Relaxed structures: MgIn2O4

One point defect at a time was put into MgIn2O4: In vacancy; H interstitial. The perfect cell has 28 atoms. Its lattice was held, and the atoms relaxed.

A neutral In vacancy in MgIn2O4 (Fd-3m), 28-atom cell, spin-polarized, relaxed in r2SCAN (VASP):
{"group": "P2/m", "cell": {"a": 6.33, "b": 6.33, "c": 8.952, "beta": 90.0}, "sites": [["In", "1b", 0, 0.5, 0], ["In", "1c", 0, 0, 0.5], ["In", "1e", 0.5, 0.5, 0], ["In", "4o", 0.2632, 0.2479, 0.7437], ["Mg", "2m", 0.2382, 0, 0.1207], ["Mg", "2n", 0.2345, 0.5, 0.364], ["O", "2m", 0.0219, 0, 0.7452], ["O", "2m", 0.4945, 0, 0.76], ["O", "2n", 0.024, 0.5, 0.7613], ["O", "2n", 0.4963, 0.5, 0.754], ["O", "4o", 0.2167, 0.2585, 0.5034], ["O", "4o", 0.2509, 0.2621, 0.9921]]}

A neutral In vacancy in MgIn2O4 (Fd-3m), 28-atom cell, spin-polarized, relaxed in PBE (VASP):
{"group": "P2/m", "cell": {"a": 6.4, "b": 6.4, "c": 9.051, "beta": 90.0}, "sites": [["In", "1b", 0, 0.5, 0], ["In", "1c", 0, 0, 0.5], ["In", "1e", 0.5, 0.5, 0], ["In", "4o", 0.2631, 0.2474, 0.7434], ["Mg", "2m", 0.2399, 0, 0.1208], ["Mg", "2n", 0.2348, 0.5, 0.366], ["O", "2m", 0.0203, 0, 0.7456], ["O", "2m", 0.4919, 0, 0.7631], ["O", "2n", 0.0229, 0.5, 0.7615], ["O", "2n", 0.4965, 0.5, 0.7541], ["O", "4o", 0.2168, 0.2585, 0.5046], ["O", "4o", 0.2502, 0.2628, 0.9924]]}

A neutral H interstitial in MgIn2O4 (Fd-3m), 28-atom cell, spin-polarized, relaxed in r2SCAN (VASP):
29
Lattice="0 4.4759 -4.4759 0 4.4759 4.4759 8.9518 0 0" pbc="T T T"
In 3.374 3.419 -3.366
In 5.762 5.452 -3.37
O 1.2 3.336 -3.305
O 7.883 5.635 -3.285
Mg 6.772 2.218 -2.208
Mg 2.26 6.732 -2.207
O 1.238 1.191 -1.157
O 3.341 3.361 -1.194
O 5.704 5.678 -1.227
O 7.818 7.788 -1.162
In 3.43 1.166 -1.126
In 1.16 3.376 -1.122
In 7.887 5.593 -1.069
In 5.643 7.829 -1.11
O 7.908 3.403 -1.023
O 1.118 5.563 -1.049
Mg 4.404 4.674 -0.138
O 3.526 1.16 1.086
O 5.317 3.335 1.103
O 1.172 3.43 1.074
O 7.913 5.508 1.104
In 1.167 5.623 1.137
O 5.585 7.807 1.076
H 4.451 2.859 1.15
In 7.986 3.326 1.154
O 3.337 5.717 1.165
O 3.455 3.437 3.409
O 5.612 5.527 3.421
Mg 0.077 4.486 4.46

A neutral H interstitial in MgIn2O4 (Fd-3m), 28-atom cell, spin-polarized, relaxed in PBE (VASP):
29
Lattice="0 4.5256 -4.5256 0 4.5256 4.5256 9.0512 0 0" pbc="T T T"
In 3.411 3.458 -3.403
In 5.829 5.503 -3.407
O 1.211 3.377 -3.344
O 7.969 5.698 -3.322
Mg 6.848 2.24 -2.23
Mg 2.288 6.809 -2.23
O 1.251 1.207 -1.17
O 3.376 3.403 -1.212
O 5.765 5.741 -1.241
In 3.468 1.182 -1.138
In 1.174 3.416 -1.137
O 1.129 5.628 -1.062
In 7.972 5.654 -1.078
In 5.7 7.916 -1.126
O 7.995 3.439 -1.031
Mg 4.449 4.726 -0.136
O 3.568 1.181 1.098
O 5.363 3.379 1.117
O 1.192 3.469 1.086
O 8 5.566 1.118
In 1.182 5.688 1.149
O 5.651 7.889 1.088
H 4.508 2.866 1.163
In 8.089 3.36 1.167
O 3.372 5.785 1.178
O 7.901 3.349 3.346
O 3.49 3.478 3.452
O 5.675 5.588 3.461
Mg 0.077 4.537 4.507
